Computed properties of Sc2CoAl4Ge2 (I4/mmm)

The starting structure is a calculated one, made by putting other elements into a structure from the Materials Project or the Crystallography Open Database and relaxing it with the learned potential PET-OMat.

r2SCAN: meta-GGA DFT (our DFT code), gave the structure
PBEsol: plane-wave DFT (our DFT code), relaxed for itself
PET-OMat-S: machine-learned potential, relaxed for itself

Computing times, on virtual CPUs of a shared AMD EPYC server
Method | k-points | One run
r2SCAN (our DFT code) | 8×8×8 | 61 s on 1 CPU
r2SCAN (VASP) | 8×8×8 | not given
PBEsol (our DFT code) | 8×8×8 | 30 s on 1 CPU
MS-B86bl (VASP) | 8×8×8 | not given
r2SCAN (our DFT code, second run) | 8×8×8 | 30 s on 1 CPU
HSE06 (our DFT code) | 8×8×8 | 61 s on 8 CPUs
HISS (our DFT code) | 8×8×8 | 56 s on 8 CPUs
PET-OMat-S | n/a | under 1 s on 1 CPU
One run is the wall time to compute the 9-atom cell from scratch, at fixed geometry with those k-points, plus any analysis of its bands, orbitals and charges, which differs between methods.

The properties listed below are for a state with no moment on Co. The density of states is a broadened average over interpolated bands, and can be 20% or more from the value at the Fermi level itself.

Property | r2SCAN | PBEsol | PET-OMat-S
Formation energy (eV/atom) | −0.637 | −0.641 | −0.596
Volume per atom (Å³) | 16.80 | 16.57 | 17.11
Bulk modulus (GPa) | n/a | 104 | 91
Density of states at E_F (states/eV per atom) | 0.24 | 0.27 | n/a
Shear modulus (GPa) | n/a | 65 | 60
Debye temperature from elasticity (K) | n/a | 492 | 477
Highest phonon at Γ (cm⁻¹) | n/a | 398 | 368

It has no band gap in r2SCAN. It has none in HSE06 or HISS either.

At 0 K, PBEsol finds no imaginary vibration at the zone centre.

The crystal is tetragonal, I4/mmm (No. 139), with a = 4.013 Å, c = 18.770 Å. Its sites are Al 8g (0, 1/2, 0.0683); Sc 4e (0, 0, 0.1842); Co 2a (0, 0, 0); Ge 4e (0, 0, 0.3308).